Relaxed structures: Ca2OsH6

In Ca2OsH6, every Os atom was replaced by Fe or Ru. Each began in the structure of Ca2OsH6, and the atoms and the lattice relaxed within its symmetry.

Ca2RuH6 (Fm-3m), relaxed in PBE (VASP):
{"group": "Fm-3m", "cell": {"a": 7.218}, "sites": [["Ca", "8c", 0.25, 0.25, 0.25], ["H", "24e", 0, 0, 0.2374], ["Ru", "4a", 0, 0, 0]]}

Ca2FeH6 (Fm-3m), held on the lattice of Ca2OsH6, relaxed in PBEsol (Quantum ESPRESSO):
{"group": "Fm-3m", "cell": {"a": 7.149}, "sites": [["Ca", "8c", 0.25, 0.25, 0.25], ["Fe", "4a", 0, 0, 0], ["H", "24e", 0, 0, 0.2233]]}

Ca2FeH6 (Fm-3m), held on the lattice of Ca2OsH6, relaxed in PBE (VASP):
{"group": "Fm-3m", "cell": {"a": 7.248}, "sites": [["Ca", "8c", 0.25, 0.25, 0.25], ["Fe", "4a", 0, 0, 0], ["H", "24e", 0, 0, 0.2225]]}
